Crystal record: Ba2NdFe3O8 (P4/mmm)

The starting structure is that of Ba2PrCu3O8 (P4/mmm), with Pr replaced by Nd, and Cu replaced by Fe.

VASP relaxed the atoms and the lattice in PBE+U, with PBE PAW potentials (O, Fe_pv, Ba_sv_GW, Nd_3), a 520 eV cutoff, Gaussian smearing of 0.05 eV, U = 5.3 eV on Fe d and 4×4×4 k-points along the computed cell's own vectors. r2SCAN was run once at that geometry, with no U, from the same starting spins. The spins are collinear and spin–orbit coupling is left out, so no moment has an orbital part. An atom's moment is the part within a sphere round it, so the atoms' moments needn't add up to the cell's. In a test, such moments on V to Ni lay typically 0.2 to 0.4 μB from measured ordered moments. In a test, a search of spin orders like the one below ended with antiparallel spins for three in four known antiferromagnets, and with parallel ones for seven in eight ferromagnets.

Computing times, on virtual CPUs of a shared server
Method | k-points | Work | Runs | Total CPU time
PBE+U (VASP) | 4×4×4 | 1 cell of 28 atoms, relaxed | 8 | 5 h
r2SCAN (VASP) | 4×4×4 | 1 cell of 28 atoms, fixed geometry | 1 | 75 min
A total includes any relaxation, mostly from another method's geometry, and further runs for band edges, spin states, other properties or references, whose cells and meshes can differ.

The 4f electrons of Nd are frozen in the core, as in Nd³⁺, so no computed moment includes theirs. By Hund's rules the free ion has 3.27 μB, from spin and orbit together, and a crystal's field can lower that. The PBE+U formation energy is against the pure elements, each relaxed by the same method but with no U on Fe. It includes the fitted corrections of Wang et al. (2021) that the Materials Project uses: −0.687 eV for each O and −2.256 eV for each Fe. In a test on known compounds, such values lay typically 0.05 eV per atom from measured enthalpies, and over 0.18 in one case of ten. It doesn't show whether the crystal is stable against other compounds.

The crystal is tetragonal (P4/mmm). Its 28-atom cell in POSCAR format:
Ba2NdFe3O8
1.0
-3.986 -3.986 0
-3.986 3.986 0
-3.986 0 -12.0633
O Fe Ba Nd
16 6 4 2
Direct
0.0616 0.0616 0.3769
0.9384 0.4384 0.6231
0.75 0.75 0
0.0616 0.5616 0.3769
0.5904 0.0904 0.8193
0.9096 0.4096 0.1807
0.9384 0.9384 0.6231
0.75 0.25 0
0.5616 0.5616 0.3769
0.4384 0.9384 0.6231
0.25 0.25 0
0.5616 0.0616 0.3769
0.0904 0.5904 0.8193
0.4096 0.9096 0.1807
0.4384 0.4384 0.6231
0.25 0.75 0
0.6673 0.1673 0.6654
0.8327 0.3327 0.3346
0.5 0 0
0.1673 0.6673 0.6654
0.3327 0.8327 0.3346
0 0.5 0
0.4206 0.4206 0.1589
0.0794 0.0794 0.8411
0.9206 0.9206 0.1589
0.5794 0.5794 0.8411
0.25 0.25 0.5
0.75 0.75 0.5

Spin moments in μB, without the 4f electrons of Nd, in the same order of atoms:
PBE+U: 0.00 0.00 0.00 0.00 0.15 −0.15 0.00 0.00 0.00 0.00 0.00 0.00 −0.15 0.15 0.00 0.00 4.14 −4.14 −4.18 −4.14 4.14 4.18 0.00 0.00 0.00 0.00 0.00 0.00
r2SCAN: 0.00 0.00 0.00 0.00 0.19 −0.19 0.00 0.00 0.00 0.00 0.00 0.00 −0.19 0.19 0.00 0.00 3.88 −3.88 −3.94 −3.88 3.88 3.94 0.00 0.00 0.00 0.00 0.00 0.00

Property | Method and value
Net spin moment of the 28-atom cell, without the 4f electrons of Nd | PBE+U gives 0.00 μB, r2SCAN gives 0.00 μB
Formation energy | PBE+U gives −2.546 eV/atom
Volume | PBE+U gives 13.69 Å³ per atom

In PBE+U the state given has antiparallel spins that cancel, and a gap at the computed k-points. Its spins started with sizes of 5 μB on Fe. The cell was doubled to hold this order. The crystal was first relaxed from a start with parallel spins, and two other patterns of signs were then tried at that geometry. The lower lay 202 meV per atom of Fe below the first state, so it was relaxed in its turn and is the one given. The first had parallel spins, with a net moment of 29.88 μB for this cell. An order that wasn't tried may lie lower. The relaxation kept the symmetry of the atoms and their starting spins. Any distortions of under 0.02 Å were then averaged out.